Relaxed structures: NbZrO4

Biaxial strain was applied to NbZrO4 in the (100) plane. Positive strain is tensile. The atoms and the rest of the lattice relaxed, so that the only stress is the imposed one.

NbZrO4 (P-4m2), +0.5% biaxial strain in the (100) plane, relaxed in PBE (VASP):
{"group": "Pmm2", "cell": {"a": 3.581, "b": 3.612, "c": 5.2}, "sites": [["Nb", "1d", 0.5, 0.5, 0.4993], ["O", "1b", 0, 0.5, 0.198], ["O", "1b", 0, 0.5, 0.6865], ["O", "1c", 0.5, 0, 0.3137], ["O", "1c", 0.5, 0, 0.8015], ["Zr", "1a", 0, 0, 0.001]]}

NbZrO4 (P-4m2), +1% biaxial strain in the (100) plane, relaxed in PBE (VASP):
{"group": "Pmm2", "cell": {"a": 3.568, "b": 3.63, "c": 5.226}, "sites": [["Nb", "1d", 0.5, 0.5, 0.4985], ["O", "1b", 0, 0.5, 0.196], ["O", "1b", 0, 0.5, 0.6847], ["O", "1c", 0.5, 0, 0.3156], ["O", "1c", 0.5, 0, 0.8031], ["Zr", "1a", 0, 0, 0.002]]}

NbZrO4 (P-4m2), +1.5% biaxial strain in the (100) plane, relaxed in PBE (VASP):
{"group": "Pmm2", "cell": {"a": 3.555, "b": 3.648, "c": 5.252}, "sites": [["Nb", "1d", 0.5, 0.5, 0.4976], ["O", "1b", 0, 0.5, 0.1941], ["O", "1b", 0, 0.5, 0.6828], ["O", "1c", 0.5, 0, 0.3174], ["O", "1c", 0.5, 0, 0.8049], ["Zr", "1a", 0, 0, 0.0032]]}

NbZrO4 (P-4m2), +1.5% biaxial strain in the (100) plane, other dimensions held, relaxed in PBE (VASP):
{"group": "Pmm2", "cell": {"a": 3.594, "b": 3.648, "c": 5.252}, "sites": [["Nb", "1d", 0.5, 0.5, 0.4985], ["O", "1b", 0, 0.5, 0.1928], ["O", "1b", 0, 0.5, 0.6812], ["O", "1c", 0.5, 0, 0.3187], ["O", "1c", 0.5, 0, 0.8068], ["Zr", "1a", 0, 0, 0.0019]]}
